Relaxed structures: La5PAs4

Films of La5PAs4 with (100) faces were cut to different thicknesses. Each has the bulk's composition, and bare surfaces. Indices refer to the conventional cell of the ordered crystal (Immm). On the cubic axes of the simpler crystal in which P and As aren't told apart, (100) is of the type {110}. The in-plane lattice was held at the bulk's, and all atoms relaxed.

The (100) surface of La5PAs4 (Immm), 4.3 Å film, relaxed in PBEsol:
20
Lattice="21.5039 0 0 0 6.0833 0 0 0 15.1517" pbc="T T F"
As 2.163 0 6.596
As 6.471 0 6.645
As 15.033 0 6.645
As 19.341 0 6.596
La 2.138 3.042 6.623
La 19.366 3.042 6.623
La 6.455 3.042 6.675
La 10.752 3.042 6.726
La 15.049 3.042 6.675
P 10.752 0 6.808
P 0 3.042 8.344
La 0 0 8.426
La 4.297 0 8.477
La 8.614 0 8.529
La 12.89 0 8.529
La 17.207 0 8.477
As 4.281 3.042 8.507
As 17.223 3.042 8.507
As 8.589 3.042 8.556
As 12.915 3.042 8.556

The (100) surface of La5PAs4 (Immm), 6.5 Å film, relaxed in PBEsol:
30
Lattice="21.5039 0 0 0 6.0833 0 0 0 17.3034" pbc="T T F"
As 2.136 0 6.521
As 6.446 0 6.522
As 15.058 0 6.522
As 19.368 0 6.521
P 10.752 0 6.627
La 2.094 3.042 6.647
La 6.43 3.042 6.618
La 10.752 3.042 6.633
La 15.074 3.042 6.618
La 19.41 3.042 6.647
La 0 0 8.652
La 4.293 0 8.652
La 8.639 0 8.652
La 12.865 0 8.652
La 17.211 0 8.652
P 0 3.042 8.652
As 4.278 3.042 8.652
As 8.59 3.042 8.652
As 12.914 3.042 8.652
As 17.226 3.042 8.652
P 10.752 0 10.677
La 2.094 3.042 10.656
La 6.43 3.042 10.685
La 10.752 3.042 10.671
La 15.074 3.042 10.685
La 19.41 3.042 10.656
As 2.136 0 10.782
As 6.446 0 10.781
As 15.058 0 10.781
As 19.368 0 10.782

The (100) surface of La5PAs4 (Immm), 6.5 Å film, relaxed in r2SCAN:
30
Lattice="21.8312 0 0 0 6.1761 0 0 0 17.3034" pbc="T T F"
As 2.171 0 6.493
As 6.549 0 6.485
As 15.282 0 6.485
As 19.66 0 6.493
P 10.916 0 6.591
La 2.136 3.088 6.627
La 6.535 3.088 6.595
La 10.916 3.088 6.61
La 15.296 3.088 6.595
La 19.696 3.088 6.627
La 0 0 8.652
La 4.366 0 8.652
La 8.774 0 8.652
La 13.057 0 8.652
La 17.465 0 8.652
P 0 3.088 8.652
As 4.352 3.088 8.652
As 8.726 3.088 8.652
As 13.106 3.088 8.652
As 17.479 3.088 8.652
P 10.916 0 10.712
La 2.136 3.088 10.677
La 6.535 3.088 10.709
La 10.916 3.088 10.693
La 15.296 3.088 10.709
La 19.696 3.088 10.677
As 2.171 0 10.811
As 6.549 0 10.819
As 15.282 0 10.819
As 19.66 0 10.811

The (100) surface of La5PAs4 (Immm), 8.6 Å film, relaxed in PBEsol:
40
Lattice="21.5039 0 0 0 6.0833 0 0 0 19.455" pbc="T T F"
As 2.136 0 6.593
As 6.463 0 6.574
As 15.041 0 6.574
As 19.368 0 6.593
La 6.438 3.042 6.618
La 10.752 3.042 6.632
La 15.066 3.042 6.618
P 10.752 0 6.68
La 2.097 3.042 6.673
La 19.407 3.042 6.673
La 0 0 8.6
La 4.306 0 8.574
La 8.638 0 8.568
La 12.866 0 8.568
La 17.198 0 8.574
P 0 3.042 8.575
As 4.294 3.042 8.57
As 8.599 3.042 8.561
As 12.905 3.042 8.561
As 17.209 3.042 8.57
As 2.153 0 10.894
As 6.457 0 10.885
P 10.752 0 10.88
As 15.046 0 10.885
As 19.35 0 10.894
La 2.114 3.042 10.887
La 6.446 3.042 10.881
La 10.752 3.042 10.855
La 15.058 3.042 10.881
La 19.39 3.042 10.887
La 0 0 12.823
La 4.314 0 12.837
La 8.655 0 12.783
La 12.849 0 12.783
La 17.19 0 12.837
P 0 3.042 12.775
As 4.289 3.042 12.881
As 8.616 3.042 12.862
As 12.888 3.042 12.862
As 17.215 3.042 12.881

The (100) surface of La5PAs4 (Immm), 8.6 Å film, relaxed in r2SCAN:
40
Lattice="21.8312 0 0 0 6.1761 0 0 0 19.455" pbc="T T F"
As 2.175 0 6.543
As 6.566 0 6.524
As 15.265 0 6.524
As 19.657 0 6.543
P 10.916 0 6.638
La 2.137 3.088 6.642
La 6.542 3.088 6.595
La 10.916 3.088 6.612
La 15.29 3.088 6.595
La 19.694 3.088 6.642
La 0 0 8.544
La 4.375 0 8.525
La 8.768 0 8.526
La 13.063 0 8.526
La 17.456 0 8.525
P 0 3.088 8.539
As 4.363 3.088 8.546
As 8.734 3.088 8.543
As 13.097 3.088 8.543
As 17.469 3.088 8.546
As 2.182 0 10.912
As 6.553 0 10.909
P 10.916 0 10.916
As 15.278 0 10.909
As 19.65 0 10.912
La 2.148 3.088 10.929
La 6.541 3.088 10.93
La 10.916 3.088 10.911
La 15.29 3.088 10.93
La 19.684 3.088 10.929
La 0 0 12.843
La 8.779 0 12.813
La 13.053 0 12.813
P 0 3.088 12.817
La 4.374 0 12.86
La 17.457 0 12.86
As 4.349 3.088 12.931
As 8.741 3.088 12.912
As 13.09 3.088 12.912
As 17.482 3.088 12.931
